Relaxed structures: BaSrPCl

In BaSrPCl, a fraction x of the Cl atoms was replaced by I. Every composition used one cell of 12 atoms with 3 of these sites, and the atoms and the lattice relaxed.

BaSrPCl (R3m), relaxed in SG4 (VASP):
{"group": "R3m", "cell": {"a": 4.473, "c": 21.879}, "sites": [["Ba", "3a", 0, 0, 0.0006], ["Cl", "3a", 0, 0, 0.7653], ["P", "3a", 0, 0, 0.2565], ["Sr", "3a", 0, 0, 0.5197]]}

BaSrPCl (R3m), relaxed in LDA (SIESTA):
{"group": "R3m", "cell": {"a": 4.425, "c": 21.205}, "sites": [["Ba", "3a", 0, 0, 0.9973], ["Cl", "3a", 0, 0, 0.234], ["P", "3a", 0, 0, 0.7442], ["Sr", "3a", 0, 0, 0.4824]]}

Ba3Sr3P3ICl2 (Cm), relaxed in PBEsol (our DFT code):
{"group": "Cm", "cell": {"a": 7.817, "b": 13.534, "c": 7.946, "beta": 109.13}, "sites": [["Ba", "2a", 0.3278, 0, 0.0074], ["Ba", "4b", 0.3397, 0.3291, 0.0057], ["Cl", "4b", 0.0677, 0.1678, 0.703], ["I", "2a", 0.0676, 0.5, 0.7034], ["P", "2a", 0.077, 0, 0.231], ["P", "4b", 0.077, 0.3356, 0.2308], ["Sr", "2a", 0.3204, 0.5, 0.4322], ["Sr", "4b", 0.306, 0.172, 0.4339]]}

Ba3Sr3P3ICl2 (Cm), relaxed in SG4 (VASP):
{"group": "Cm", "cell": {"a": 7.817, "b": 13.536, "c": 7.976, "beta": 109.05}, "sites": [["Ba", "2a", 0.3285, 0, 0.0085], ["Ba", "4b", 0.3399, 0.3293, 0.0069], ["Cl", "4b", 0.0676, 0.1679, 0.7028], ["I", "2a", 0.0679, 0.5, 0.704], ["P", "2a", 0.0769, 0, 0.2305], ["P", "4b", 0.0768, 0.3356, 0.2302], ["Sr", "2a", 0.32, 0.5, 0.4316], ["Sr", "4b", 0.3059, 0.1719, 0.4334]]}

Ba3Sr3P3ICl2 (Cm), relaxed in LDA (SIESTA):
{"group": "Cm", "cell": {"a": 7.722, "b": 13.364, "c": 7.785, "beta": 109.31}, "sites": [["Ba", "2a", 0.3254, 0, 0.0028], ["Ba", "4b", 0.3388, 0.3287, 0.0017], ["Cl", "4b", 0.0669, 0.1677, 0.7017], ["I", "2a", 0.0667, 0.5, 0.7005], ["P", "2a", 0.0781, 0, 0.2325], ["P", "4b", 0.0773, 0.3364, 0.2322], ["Sr", "2a", 0.3248, 0.5, 0.4374], ["Sr", "4b", 0.3064, 0.1732, 0.4383]]}

Ba3Sr3P3I2Cl (Cm), relaxed in PBEsol (our DFT code):
{"group": "Cm", "cell": {"a": 7.869, "b": 13.624, "c": 8.178, "beta": 108.64}, "sites": [["Ba", "2a", 0.4882, 0.5, 0.987], ["Ba", "4b", 0.4978, 0.1634, 0.9842], ["Cl", "2a", 0.2668, 0.5, 0.3011], ["I", "4b", 0.2654, 0.1667, 0.2957], ["P", "2a", 0.2562, 0, 0.7695], ["P", "4b", 0.2565, 0.3317, 0.7693], ["Sr", "2a", 0.0347, 0.5, 0.573], ["Sr", "4b", 0.0206, 0.162, 0.575]]}

BaSrPI (R3m), relaxed in r2SCAN (our DFT code):
{"group": "R3m", "cell": {"a": 4.638, "c": 24.289}, "sites": [["Ba", "3a", 0, 0, 0.0076], ["I", "3a", 0, 0, 0.2348], ["P", "3a", 0, 0, 0.7436], ["Sr", "3a", 0, 0, 0.4719]]}

BaSrPI (R3m), relaxed in LDA (SIESTA):
{"group": "R3m", "cell": {"a": 4.493, "c": 23.636}, "sites": [["Ba", "3a", 0, 0, 0.0062], ["I", "3a", 0, 0, 0.2343], ["P", "3a", 0, 0, 0.7439], ["Sr", "3a", 0, 0, 0.4737]]}
